Relaxed structures: HfW2TiO8

Films of HfW2TiO8 with (001) faces were cut to different thicknesses. Each has the bulk's composition, and bare surfaces. Indices refer to the conventional cell of the ordered crystal (Immm). The in-plane lattice was held at the bulk's, and all atoms relaxed.

HfW2TiO8 (Immm), relaxed in PBEsol (Quantum ESPRESSO):
{"group": "Immm", "cell": {"a": 5.872, "b": 6.649, "c": 6.89}, "sites": [["Hf", "2d", 0, 0.5, 0], ["O", "4i", 0, 0, 0.2194], ["O", "4j", 0, 0.5, 0.3082], ["O", "8n", 0.2393, 0.2065, 0.5], ["Ti", "2c", 0, 0, 0.5], ["W", "4e", 0.2228, 0, 0]]}

The (001) surface of HfW2TiO8 (Immm), 3.4 Å film, relaxed in r2SCAN (VASP):
12
Lattice="5.8909 0 0 0 6.6608 0 0 0 16.0232" pbc="T T F"
O 0 3.33 6.763
O 2.945 3.33 6.769
Ti 0 0 8.012
Hf 2.945 0 8.012
O 1.426 1.314 8.012
O 4.465 1.314 8.012
W 1.463 3.33 8.012
W 4.428 3.33 8.012
O 1.426 5.347 8.012
O 4.465 5.347 8.012
O 0 3.33 9.26
O 2.945 3.33 9.255

The (001) surface of HfW2TiO8 (Immm), 3.4 Å film, relaxed in PBEsol (Quantum ESPRESSO):
12
Lattice="5.8718 0 0 0 6.6484 0 0 0 16.0232" pbc="T T F"
O 0 3.324 6.756
O 2.936 3.324 6.762
Ti 0 0 8.012
Hf 2.936 0 8.012
O 1.412 1.32 8.012
O 4.46 1.32 8.012
W 1.458 3.324 8.012
W 4.413 3.324 8.012
O 1.412 5.329 8.012
O 4.46 5.329 8.012
O 0 3.324 9.267
O 2.936 3.324 9.261

The (001) surface of HfW2TiO8 (Immm), 6.9 Å film, relaxed in r2SCAN (VASP):
24
Lattice="5.8909 0 0 0 6.6608 0 0 0 19.4678" pbc="T T F"
O 2.945 3.33 6.269
O 0 3.33 6.614
W 1.642 3.33 7.723
W 4.248 3.33 7.723
O 1.452 1.318 7.931
O 4.439 1.318 7.931
O 1.452 5.343 7.931
O 4.439 5.343 7.931
Ti 0 0 8.256
Hf 2.945 0 8.424
O 0 3.33 9.13
O 2.945 3.33 9.362
O 0 0 10.106
O 2.945 0 10.337
Hf 0 3.33 11.043
Ti 2.945 3.33 11.212
O 1.493 2.013 11.536
O 4.398 2.013 11.536
O 1.493 4.648 11.536
O 4.398 4.648 11.536
W 1.303 0 11.745
W 4.588 0 11.745
O 2.945 0 12.854
O 0 0 13.199

The (001) surface of HfW2TiO8 (Immm), 6.9 Å film, relaxed in PBEsol (Quantum ESPRESSO):
24
Lattice="5.8718 0 0 0 6.6484 0 0 0 19.4678" pbc="T T F"
O 2.936 3.324 6.283
O 0 3.324 6.63
W 1.629 3.324 7.73
W 4.243 3.324 7.73
O 1.439 1.325 7.933
O 4.433 1.325 7.933
O 1.439 5.324 7.933
O 4.433 5.324 7.933
Ti 0 0 8.27
Hf 2.936 0 8.427
O 0 3.324 9.12
O 2.936 3.324 9.348
O 0 0 10.12
O 2.936 0 10.347
Hf 0 3.324 11.041
Ti 2.936 3.324 11.197
O 1.497 2 11.535
O 4.375 2 11.535
O 1.497 4.649 11.535
O 4.375 4.649 11.535
W 1.307 0 11.737
W 4.565 0 11.737
O 2.936 0 12.838
O 0 0 13.185

The (001) surface of HfW2TiO8 (Immm), 10.3 Å film, relaxed in r2SCAN (VASP):
36
Lattice="5.8909 0 0 0 6.6608 0 0 0 22.9125" pbc="T T F"
O 2.945 3.33 6.453
O 0 3.33 6.775
O 1.46 1.318 7.85
O 4.431 1.318 7.85
O 1.46 5.342 7.85
O 4.431 5.342 7.85
W 1.607 3.33 7.891
W 4.284 3.33 7.891
Ti 0 0 8.021
Hf 2.945 0 8.277
O 0 3.33 9.293
O 2.945 3.33 9.44
O 0 0 9.878
O 2.945 0 10.187
W 1.253 0 11.456
W 4.638 0 11.456
O 1.531 1.97 11.456
O 4.36 1.97 11.456
Hf 0 3.33 11.456
Ti 2.945 3.33 11.456
O 1.531 4.691 11.456
O 4.36 4.691 11.456
O 2.945 0 12.726
O 0 0 13.035
O 2.945 3.33 13.473
O 0 3.33 13.619
Hf 2.945 0 14.635
Ti 0 0 14.892
W 1.607 3.33 15.021
W 4.284 3.33 15.021
O 1.46 1.318 15.063
O 4.431 1.318 15.063
O 1.46 5.342 15.063
O 4.431 5.342 15.063
O 0 3.33 16.137
O 2.945 3.33 16.46

The (001) surface of HfW2TiO8 (Immm), 10.3 Å film, relaxed in PBEsol (Quantum ESPRESSO) (doubtful: this method may have relaxed the cell to another structure than the given one):
36
Lattice="5.8718 0 0 0 6.6484 0 0 0 22.9125" pbc="T T F"
O 2.936 3.324 6.615
O 0 3.324 6.671
O 1.439 1.322 7.863
O 4.433 1.322 7.863
W 1.493 3.324 7.9
W 4.379 3.324 7.9
O 1.439 5.326 7.863
O 4.433 5.326 7.863
Ti 0 0 8.036
Hf 2.936 0 8.278
O 0 3.324 9.314
O 2.936 3.324 9.351
O 0 0 9.89
O 2.936 0 10.193
W 1.258 0 11.456
W 4.613 0 11.456
O 1.539 1.968 11.456
O 4.333 1.968 11.456
Hf 0 3.324 11.456
Ti 2.936 3.324 11.456
O 1.539 4.68 11.456
O 4.333 4.68 11.456
O 2.936 0 12.72
O 0 0 13.023
O 0 3.324 13.599
O 2.936 3.324 13.562
Hf 2.936 0 14.634
Ti 0 0 14.876
O 1.439 1.322 15.05
O 4.433 1.322 15.05
W 1.493 3.324 15.013
W 4.379 3.324 15.013
O 1.439 5.326 15.05
O 4.433 5.326 15.05
O 0 3.324 16.242
O 2.936 3.324 16.298
